Relaxed structures: RbKCo4Te4

In RbKCo4Te4, the spins of the Co atoms were started parallel, alternating in sign from one plane of Co to the next, or absent. Indices refer to the conventional cell of the ordered crystal (C2/m). On the tetragonal axes of the simpler crystal in which K and Rb aren't told apart, (110) is of the type {101}. The atoms, the lattice and the sizes of the moments relaxed in each state.

RbKCo4Te4 (C2/m), spins alternating (110) planes, relaxed in PBEsol (VASP):
{"group": "C2/m", "cell": {"a": 15.913, "b": 3.84, "c": 7.677, "beta": 103.9}, "sites": [["Co", "4i", 0.2485, 0, 0.3755], ["Co", "4i", 0.2486, 0.5, 0.1256], ["K", "2c", 0, 0, 0.5], ["Rb", "2a", 0, 0, 0], ["Te", "4i", 0.1486, 0.5, 0.3275], ["Te", "4i", 0.1508, 0.5, 0.8228]]}

RbKCo4Te4 (C2/m), spins alternating (110) planes, relaxed in LDA (CP2K):
{"group": "C2/m", "cell": {"a": 15.588, "b": 3.84, "c": 7.682, "beta": 104.18}, "sites": [["Co", "4i", 0.2484, 0.5, 0.1256], ["Co", "4i", 0.2484, 0, 0.3756], ["K", "2c", 0, 0, 0.5], ["Rb", "2a", 0, 0, 0], ["Te", "4i", 0.1462, 0.5, 0.3266], ["Te", "4i", 0.1487, 0.5, 0.8215]]}

RbKCo4Te4 (C2/m), no spin, relaxed in PBEsol (VASP):
{"group": "C2/m", "cell": {"a": 15.912, "b": 3.84, "c": 7.678, "beta": 103.88}, "sites": [["Co", "4i", 0.2486, 0, 0.8756], ["Co", "4i", 0.2486, 0.5, 0.6254], ["K", "2a", 0, 0, 0], ["Rb", "2c", 0, 0, 0.5], ["Te", "4i", 0.1486, 0.5, 0.8274], ["Te", "4i", 0.1508, 0.5, 0.3227]]}

RbKCo4Te4 (C2/m), no spin, relaxed in LDA (CP2K):
{"group": "C2/m", "cell": {"a": 15.581, "b": 3.841, "c": 7.681, "beta": 104.17}, "sites": [["Co", "4i", 0.2483, 0.5, 0.6256], ["Co", "4i", 0.2484, 0, 0.8757], ["K", "2a", 0, 0, 0], ["Rb", "2c", 0, 0, 0.5], ["Te", "4i", 0.1462, 0.5, 0.8267], ["Te", "4i", 0.1487, 0.5, 0.3214]]}
